Relaxed structures: Sr2Sc2O5

In Sr2Sc2O5, every Sr atom was replaced by Ca, Ba or Pb. Each began in the structure of Sr2Sc2O5, and the atoms and the lattice relaxed within its symmetry.

Sr2Sc2O5 (C2/m), relaxed in r2SCAN (VASP):
{"group": "C2/m", "cell": {"a": 11.499, "b": 4.163, "c": 6.129, "beta": 114.65}, "sites": [["O", "2a", 0, 0, 0], ["O", "4i", 0.1473, 0, 0.5482], ["O", "4i", 0.1607, 0.5, 0.9273], ["Sc", "4i", 0.1419, 0, 0.8635], ["Sr", "4i", 0.114, 0.5, 0.3099]]}

Sr2Sc2O5 (C2/m), relaxed in PBEsol (VASP):
{"group": "C2/m", "cell": {"a": 11.448, "b": 4.13, "c": 6.087, "beta": 114.43}, "sites": [["O", "2a", 0, 0, 0], ["O", "4i", 0.1478, 0, 0.5482], ["O", "4i", 0.1612, 0.5, 0.9299], ["Sc", "4i", 0.1423, 0, 0.8642], ["Sr", "4i", 0.1144, 0.5, 0.3098]]}

Ca2Sc2O5 (C2/m), relaxed in PBEsol (VASP):
{"group": "C2/m", "cell": {"a": 11.147, "b": 3.912, "c": 6.457, "beta": 125.37}, "sites": [["Ca", "4i", 0.126, 0.5, 0.2703], ["O", "2a", 0, 0, 0], ["O", "4i", 0.1241, 0, 0.5022], ["O", "4i", 0.1477, 0.5, 0.9247], ["Sc", "4i", 0.1109, 0, 0.8098]]}

Pb2Sc2O5 (C2/m), unstable to distortion according to a learned potential, relaxed in PBEsol (VASP):
{"group": "C2/m", "cell": {"a": 11.6, "b": 4.123, "c": 5.962, "beta": 104.83}, "sites": [["O", "2a", 0, 0, 0], ["O", "4i", 0.1708, 0, 0.5628], ["O", "4i", 0.1726, 0.5, 0.9567], ["Pb", "4i", 0.1185, 0.5, 0.3388], ["Sc", "4i", 0.1477, 0, 0.8843]]}

Ba2Sc2O5 (C2/m), held on the lattice of Sr2Sc2O5, relaxed in r2SCAN (VASP):
{"group": "C2/m", "cell": {"a": 11.499, "b": 4.162, "c": 6.129, "beta": 114.66}, "sites": [["Ba", "4i", 0.108, 0.5, 0.3229], ["O", "2a", 0, 0, 0], ["O", "4i", 0.1454, 0, 0.5646], ["O", "4i", 0.1623, 0.5, 0.9217], ["Sc", "4i", 0.1449, 0, 0.8776]]}

Ba2Sc2O5 (C2/m), held on the lattice of Sr2Sc2O5, relaxed in PBEsol (VASP):
{"group": "C2/m", "cell": {"a": 11.447, "b": 4.131, "c": 6.088, "beta": 114.46}, "sites": [["Ba", "4i", 0.1079, 0.5, 0.3213], ["O", "2a", 0, 0, 0], ["O", "4i", 0.1465, 0, 0.5641], ["O", "4i", 0.1623, 0.5, 0.9245], ["Sc", "4i", 0.1452, 0, 0.8776]]}
